Crystal record: In6ClBr5 (C2/m)

In6ClBr5 was derived from Tl6ClBr5 (C2/m; itself made from TlBr by substitution) by replacing Tl by In.

r2SCAN: meta-GGA DFT (VASP), gave the structure
HSE06@PBE: hybrid DFT (GPAW), at the r2SCAN geometry
PBEsol: plane-wave DFT (VASP), relaxed for itself
SevenNet-l3i5: machine-learned potential, relaxed for itself

Computing times, on virtual CPUs of a shared Intel Xeon server
Method | k-points | One run
r2SCAN (VASP) | 4×4×3 | not given
PBEsol (VASP) | 4×4×3 | not given
LAK (VASP) | 4×4×3 | not given
HSE06@PBE (GPAW) | 3×3×2 | 3.5 min on 4 CPUs
SevenNet-l3i5 | n/a | under 1 s on 1 CPU
One run is the wall time to compute the 12-atom cell from scratch, at fixed geometry with those k-points, plus any analysis of its bands, orbitals and charges, which differs between methods.

A machine-learned potential finds that this structure, once disturbed, distorts and gains at least 52 meV per atom. The formation energy's elemental references include the Br2 molecule.

The crystal is monoclinic (C2/m). Its primitive cell in POSCAR format:
In6ClBr5
1.0
5.5968 -3.9468 -0.0003
5.5968 3.9468 -0.0003
-2.7989 0 8.3353
Cl Br In
1 5 6
Direct
0.5 0.5 0.5
0 0 0.5
0.1675 0.1675 0.1659
0.3337 0.3337 0.8314
0.6663 0.6663 0.1686
0.8325 0.8325 0.8341
0.8262 0.3375 0.8271
0.3375 0.8262 0.8271
0.5 0 0.5
0.6625 0.1738 0.1729
0 0.5 0.5
0.1738 0.6625 0.1729

At 0 K, SevenNet-l3i5 finds it unstable, with imaginary vibration at the zone centre (down to 47i cm⁻¹).

Property | Method and value
Band gap (eV) | r2SCAN gives 1.32, HSE06@PBE gives 1.53, PBEsol gives 0.64
Formation energy (eV/atom) | r2SCAN gives −0.817, PBEsol gives −0.698, SevenNet-l3i5 gives −0.713
Volume per atom (Å³) | r2SCAN gives 30.69, PBEsol gives 28.64, SevenNet-l3i5 gives 32.49

In r2SCAN the gap is direct; the valence edge is mainly Br p and In s; the conduction edge is mainly In p.